Relaxed structures: Fe4Co8SiGe3

In Fe4Co8SiGe3, every Ge atom was replaced by Al or Ga. Each began in the structure of Fe4Co8SiGe3, and the atoms and the lattice relaxed within its symmetry.

Fe4Co8SiGe3 (Pm-3m), spin-polarized, relaxed in r2SCAN (VASP):
{"group": "Pm-3m", "cell": {"a": 5.678}, "sites": [["Co", "8g", 0.2528, 0.2528, 0.2528], ["Fe", "1a", 0, 0, 0], ["Fe", "3c", 0, 0.5, 0.5], ["Ge", "3d", 0, 0, 0.5], ["Si", "1b", 0.5, 0.5, 0.5]]}

Fe4Co8SiGe3 (Pm-3m), spin-polarized, relaxed in PBEsol (VASP):
{"group": "Pm-3m", "cell": {"a": 5.62}, "sites": [["Co", "8g", 0.2534, 0.2534, 0.2534], ["Fe", "1a", 0, 0, 0], ["Fe", "3c", 0, 0.5, 0.5], ["Ge", "3d", 0, 0, 0.5], ["Si", "1b", 0.5, 0.5, 0.5]]}

Fe4Co8Al3Si (Pm-3m), spin-polarized, relaxed in PBEsol (VASP):
{"group": "Pm-3m", "cell": {"a": 5.608}, "sites": [["Al", "3d", 0, 0, 0.5], ["Co", "8g", 0.2537, 0.2537, 0.2537], ["Fe", "1a", 0, 0, 0], ["Fe", "3c", 0, 0.5, 0.5], ["Si", "1b", 0.5, 0.5, 0.5]]}

Fe4Co8Ga3Si (Pm-3m), spin-polarized, relaxed in PBEsol (VASP):
{"group": "Pm-3m", "cell": {"a": 5.617}, "sites": [["Co", "8g", 0.2541, 0.2541, 0.2541], ["Fe", "1a", 0, 0, 0], ["Fe", "3c", 0, 0.5, 0.5], ["Ga", "3d", 0, 0, 0.5], ["Si", "1b", 0.5, 0.5, 0.5]]}
